Relaxed structures: TiMoAl4

Films of TiMoAl4 with (001) faces were cut to different thicknesses. Each has the bulk's composition, and bare surfaces. Indices refer to the conventional cell of the ordered crystal (C2/m). The in-plane lattice was held at the bulk's, and all atoms relaxed.

The (001) surface of TiMoAl4 (C2/m), 6.0 Å film, relaxed in PBEsol:
12
Lattice="5.4931 -0.0028 0 -0.083 5.4925 0 0 0 17.2545" pbc="T T F"
Al 1.319 1.406 6.481
Al 4.024 4.151 6.481
Ti 1.277 4.152 6.786
Mo 4.065 1.404 6.898
Al 2.711 0.031 8.627
Al 5.458 0.032 8.627
Al 2.673 2.777 8.627
Al 5.419 2.778 8.627
Mo 4.065 1.404 10.356
Ti 1.277 4.152 10.469
Al 1.319 1.406 10.773
Al 4.024 4.151 10.773

The (001) surface of TiMoAl4 (C2/m), 12.1 Å film, relaxed in PBEsol:
24
Lattice="5.4931 -0.0028 0 -0.083 5.4925 0 0 0 23.2919" pbc="T T F"
Al 1.324 1.402 6.487
Al 4.027 4.145 6.487
Ti 1.285 4.144 6.795
Mo 4.072 1.397 6.903
Al 2.713 0.027 8.622
Al 5.472 0.018 8.598
Al 2.672 2.778 8.623
Al 5.423 2.776 8.622
Mo 4.101 1.369 10.406
Ti 1.233 4.196 10.521
Al 1.352 1.449 10.751
Al 3.981 4.117 10.751
Al 2.722 0.099 12.541
Al 5.351 2.767 12.541
Ti 5.47 0.02 12.771
Mo 2.601 2.847 12.886
Al 1.279 1.44 14.67
Al 4.031 1.438 14.669
Al 1.231 4.198 14.694
Al 3.989 4.189 14.67
Mo 2.63 2.819 16.389
Ti 5.418 0.072 16.497
Al 2.675 0.071 16.805
Al 5.378 2.814 16.805

The (001) surface of TiMoAl4 (C2/m), 18.1 Å film, relaxed in PBEsol:
36
Lattice="5.4931 -0.0028 0 -0.083 5.4925 0 0 0 29.3294" pbc="T T F"
Al 1.32 1.407 6.483
Al 4.023 4.149 6.483
Ti 1.28 4.149 6.792
Mo 4.067 1.403 6.898
Al 2.709 0.031 8.618
Al 5.467 0.023 8.595
Al 2.668 2.781 8.619
Al 5.419 2.78 8.618
Mo 4.098 1.372 10.398
Ti 1.235 4.194 10.514
Al 1.348 1.449 10.747
Al 3.981 4.121 10.747
Al 2.725 0.095 12.535
Al 5.355 2.763 12.535
Ti 5.471 0.019 12.791
Mo 2.601 2.848 12.889
Al 4.04 1.429 14.633
Al 1.285 1.44 14.665
Al 1.234 4.194 14.696
Al 3.989 4.184 14.665
Mo 2.674 2.776 16.44
Ti 5.38 0.108 16.539
Al 2.632 0.036 16.794
Al 5.413 2.857 16.794
Al 1.294 1.502 18.582
Al 3.927 4.174 18.582
Ti 4.04 1.429 18.815
Mo 1.177 4.251 18.931
Al 2.649 0.1 20.712
Al 5.383 0.105 20.735
Al 2.607 2.842 20.71
Al 5.349 2.84 20.712
Mo 1.208 4.22 22.431
Ti 3.994 1.474 22.538
Al 1.252 1.474 22.846
Al 3.955 4.217 22.846
